Relaxed structures: VIr

In VIr, one V atom in 16 was replaced by Mo or Ta. All runs used one cell of 32 atoms, in which the atoms and the lattice relaxed.

Mo substituting for V in VIr (P4/mmm), 1 in 16, relaxed in r2SCAN:
{"group": "I4/mmm", "cell": {"a": 7.747, "c": 14.64}, "sites": [["Ir", "16n", 0, 0.2501, 0.3779], ["Ir", "16n", 0, 0.2513, 0.1288], ["Mo", "2a", 0, 0, 0], ["V", "2b", 0, 0, 0.5], ["V", "4c", 0, 0.5, 0], ["V", "4d", 0, 0.5, 0.25], ["V", "4e", 0, 0, 0.2525], ["V", "8f", 0.25, 0.25, 0.25], ["V", "8h", 0.2426, 0.2426, 0]]}

Mo substituting for V in VIr (P4/mmm), 1 in 16, relaxed in PBEsol:
{"group": "I4/mmm", "cell": {"a": 7.689, "c": 14.639}, "sites": [["Ir", "16n", 0, 0.2501, 0.3764], ["Ir", "16n", 0, 0.2513, 0.1278], ["Mo", "2a", 0, 0, 0], ["V", "2b", 0, 0, 0.5], ["V", "4c", 0, 0.5, 0], ["V", "4d", 0, 0.5, 0.25], ["V", "4e", 0, 0, 0.2519], ["V", "8f", 0.25, 0.25, 0.25], ["V", "8h", 0.2462, 0.2462, 0]]}

Mo substituting for V in VIr (P4/mmm), 1 in 16, relaxed in HSE06:
{"group": "I4/mmm", "cell": {"a": 7.714, "c": 14.563}, "sites": [["Ir", "16n", 0, 0.2499, 0.3812], ["Ir", "16n", 0, 0.2513, 0.1301], ["Mo", "2a", 0, 0, 0], ["V", "2b", 0, 0, 0.5], ["V", "4c", 0, 0.5, 0], ["V", "4d", 0, 0.5, 0.25], ["V", "4e", 0, 0, 0.2536], ["V", "8f", 0.25, 0.25, 0.25], ["V", "8h", 0.2365, 0.2365, 0]]}

Ta substituting for V in VIr (P4/mmm), 1 in 16, relaxed in r2SCAN:
{"group": "I4/mmm", "cell": {"a": 7.771, "c": 14.625}, "sites": [["Ir", "16n", 0, 0.2496, 0.3722], ["Ir", "16n", 0, 0.2534, 0.1253], ["Ta", "2a", 0, 0, 0], ["V", "2b", 0, 0, 0.5], ["V", "4c", 0, 0.5, 0], ["V", "4d", 0, 0.5, 0.25], ["V", "4e", 0, 0, 0.2482], ["V", "8f", 0.25, 0.25, 0.25], ["V", "8h", 0.2367, 0.2367, 0.5]]}

Ta substituting for V in VIr (P4/mmm), 1 in 16, relaxed in PBEsol:
{"group": "I4/mmm", "cell": {"a": 7.714, "c": 14.625}, "sites": [["Ir", "16n", 0, 0.2495, 0.3731], ["Ir", "16n", 0, 0.2534, 0.1261], ["Ta", "2a", 0, 0, 0], ["V", "2b", 0, 0, 0.5], ["V", "4c", 0, 0.5, 0], ["V", "4d", 0, 0.5, 0.25], ["V", "4e", 0, 0, 0.2485], ["V", "8f", 0.25, 0.25, 0.25], ["V", "8h", 0.2388, 0.2388, 0.5]]}

Ta substituting for V in VIr (P4/mmm), 1 in 16, relaxed in HSE06:
{"group": "I4/mmm", "cell": {"a": 7.733, "c": 14.568}, "sites": [["Ir", "16n", 0, 0.2496, 0.3709], ["Ir", "16n", 0, 0.2535, 0.1244], ["Ta", "2a", 0, 0, 0], ["V", "2b", 0, 0, 0.5], ["V", "4c", 0, 0.5, 0], ["V", "4d", 0, 0.5, 0.25], ["V", "4e", 0, 0, 0.2478], ["V", "8f", 0.25, 0.25, 0.25], ["V", "8h", 0.233, 0.233, 0.5]]}
